Relaxed structures: TaWMoP3

In TaWMoP3, every Mo atom was replaced by V, Nb or Re. Each began in the structure of TaWMoP3, and the atoms and the lattice relaxed within its symmetry.

TaWMoP3 (Cm), relaxed in r2SCAN (VASP):
{"group": "Cm", "cell": {"a": 8.588, "b": 3.26, "c": 6.517, "beta": 101.62}, "sites": [["Mo", "2a", 0.0012, 0, 0.0001], ["P", "2a", 0.111, 0.5, 0.2752], ["P", "2a", 0.2803, 0, 0.9489], ["P", "2a", 0.4417, 0.5, 0.6093], ["Ta", "2a", 0.1668, 0.5, 0.6665], ["W", "2a", 0.3322, 0, 0.3333]]}

TaWMoP3 (Cm), relaxed in vdW-DF-cx (SIESTA):
{"group": "Cm", "cell": {"a": 8.604, "b": 3.246, "c": 6.506, "beta": 101.05}, "sites": [["Mo", "2a", 0.001, 0, 0.0002], ["P", "2a", 0.1109, 0.5, 0.2754], ["P", "2a", 0.2801, 0, 0.9481], ["P", "2a", 0.4422, 0.5, 0.6101], ["Ta", "2a", 0.1668, 0.5, 0.6666], ["W", "2a", 0.3324, 0, 0.333]]}

TaWVP3 (Cm), relaxed in PBEsol (VASP):
{"group": "Cm", "cell": {"a": 8.501, "b": 3.208, "c": 6.411, "beta": 101.08}, "sites": [["P", "2a", 0.108, 0.5, 0.266], ["P", "2a", 0.2831, 0, 0.951], ["P", "2a", 0.4431, 0.5, 0.616], ["Ta", "2a", 0.167, 0.5, 0.6654], ["V", "2a", 0.0002, 0, 0.9995], ["W", "2a", 0.3319, 0, 0.3356]]}

TaWVP3 (Cm), relaxed in vdW-DF-cx (SIESTA):
{"group": "Cm", "cell": {"a": 8.554, "b": 3.223, "c": 6.448, "beta": 100.93}, "sites": [["P", "2a", 0.1085, 0.5, 0.267], ["P", "2a", 0.2825, 0, 0.9502], ["P", "2a", 0.4431, 0.5, 0.6158], ["Ta", "2a", 0.167, 0.5, 0.6655], ["V", "2a", 0.0001, 0, 0.9995], ["W", "2a", 0.3321, 0, 0.3353]]}

TaWNbP3 (Cm), relaxed in r2SCAN (VASP):
{"group": "Cm", "cell": {"a": 8.677, "b": 3.294, "c": 6.582, "beta": 101.5}, "sites": [["Nb", "2a", 0.4995, 0.5, 0.0006], ["P", "2a", 0.1142, 0.5, 0.2789], ["P", "2a", 0.2778, 0, 0.9473], ["P", "2a", 0.4413, 0.5, 0.607], ["Ta", "2a", 0.1664, 0.5, 0.6658], ["W", "2a", 0.3341, 0, 0.3338]]}

TaWNbP3 (Cm), relaxed in PBEsol (VASP):
{"group": "Cm", "cell": {"a": 8.64, "b": 3.262, "c": 6.532, "beta": 100.94}, "sites": [["Nb", "2a", 0.4993, 0.5, 0.0007], ["P", "2a", 0.1139, 0.5, 0.2783], ["P", "2a", 0.2777, 0, 0.9472], ["P", "2a", 0.4418, 0.5, 0.6077], ["Ta", "2a", 0.1665, 0.5, 0.6658], ["W", "2a", 0.3342, 0, 0.3336]]}

TaWNbP3 (Cm), relaxed in vdW-DF-cx (SIESTA):
{"group": "Cm", "cell": {"a": 8.69, "b": 3.275, "c": 6.564, "beta": 100.81}, "sites": [["Nb", "2a", 0.4992, 0.5, 0.0008], ["P", "2a", 0.1139, 0.5, 0.2785], ["P", "2a", 0.2775, 0, 0.9466], ["P", "2a", 0.4419, 0.5, 0.6081], ["Ta", "2a", 0.1666, 0.5, 0.6658], ["W", "2a", 0.3342, 0, 0.3336]]}

TaWReP3 (Cm), relaxed in PBEsol (VASP):
{"group": "Cm", "cell": {"a": 8.524, "b": 3.225, "c": 6.457, "beta": 101.72}, "sites": [["P", "2a", 0.109, 0.5, 0.2756], ["P", "2a", 0.2809, 0, 0.9492], ["P", "2a", 0.4429, 0.5, 0.6094], ["Re", "2a", 0.0026, 0, 0.9996], ["Ta", "2a", 0.1679, 0.5, 0.6673], ["W", "2a", 0.3301, 0, 0.3322]]}

TaWReP3 (Cm), relaxed in vdW-DF-cx (SIESTA):
{"group": "Cm", "cell": {"a": 8.572, "b": 3.241, "c": 6.488, "beta": 101.58}, "sites": [["P", "2a", 0.1091, 0.5, 0.2759], ["P", "2a", 0.2805, 0, 0.9486], ["P", "2a", 0.4432, 0.5, 0.6098], ["Re", "2a", 0.0025, 0, 0.9997], ["Ta", "2a", 0.1679, 0.5, 0.6674], ["W", "2a", 0.3302, 0, 0.3321]]}
